Monoclinic Co3PdNi4 from first principles

The starting structure is a calculated one from the Alexandria database (agm006036157).

How was it computed?
Structure relaxed by PBEsol in the program VASP. Also run on that structure: r2SCAN (VASP) and MGGAC (VASP). Relaxed separately: the machine-learned potential SevenNet-0.

Computing times, on virtual CPUs of a shared Intel Xeon server
Method | k-points | One run
PBEsol (VASP) | 11×11×6 | not given
r2SCAN (VASP) | 11×11×6 | not given
MGGAC (VASP) | 11×11×6 | not given
SevenNet-0 | n/a | under 1 s on 1 CPU
PBEsol+DMFT (w2dynamics) | 10×10×10 | 16 min on 16 CPUs
One run is the wall time to compute the 8-atom cell from scratch, at fixed geometry with those k-points, plus any analysis of its bands, orbitals and charges, which differs between methods. DMFT's k-points and times are for primitive cells, which can have fewer atoms, and one run covers its bands and all the iterations of its loop.

MGGAC is a meta-GGA whose exchange comes from a model hole and depends on the kinetic energy density alone. The density of states is a broadened average over interpolated bands, and can be 20% or more from the value at the Fermi level itself. The spins were started parallel, and another order may lie lower. A review of the runs doubts the spin moment per atom and density of states from MGGAC (VASP), as the run may have ended in a false, metastable or unconverged electronic or spin state.

Where are the atoms?
Monoclinic, C2/m (No. 12), with a = 7.942 Å, b = 3.499 Å, c = 7.025 Å, β = 116.0°
Co 2a (0, 0, 0), 4i (0.502, 0, 0.238)
Ni 4i (0.245, 0, 0.364), 4i (0.747, 0, 0.117)
Pd 2c (0, 0, 1/2)

What does the calculation predict?
Property | Method and value
Formation energy (eV/atom) | PBEsol gives 0.026, SevenNet-0 gives 0.072
Spin moment per atom (μB) | PBEsol gives 0.99, r2SCAN gives 1.09, MGGAC gives 1.10
Volume per atom (Å³) | PBEsol gives 10.96, SevenNet-0 gives 11.46
Bulk modulus (GPa) | SevenNet-0 gives 209
Density of states at E_F (states/eV per atom) | PBEsol gives 1.13, r2SCAN gives 0.88, MGGAC gives 0.78

It has no band gap in PBEsol, and the states at the Fermi level are mainly Co d and Ni d. Dynamical mean-field theory (PBEsol+DMFT in w2dynamics; U = 7.3 eV and J = 0.88 eV on Co d; U = 8.5 eV and J = 0.93 eV on Ni d; U = 5.1 eV and J = 0.7 eV on Pd d) describes the paramagnet at 600 K. Such results depend on U and J. The paramagnet is a metal whose quasiparticles are damped, so its mass enhancement is rough. It has a mass enhancement of 2.8 and unscreened d moments of up to 1.3 μB.

What is known of its stability?
At 0 K, SevenNet-0 finds no imaginary vibration in a supercell of 32 atoms. In PBEsol it is unstable against its elements.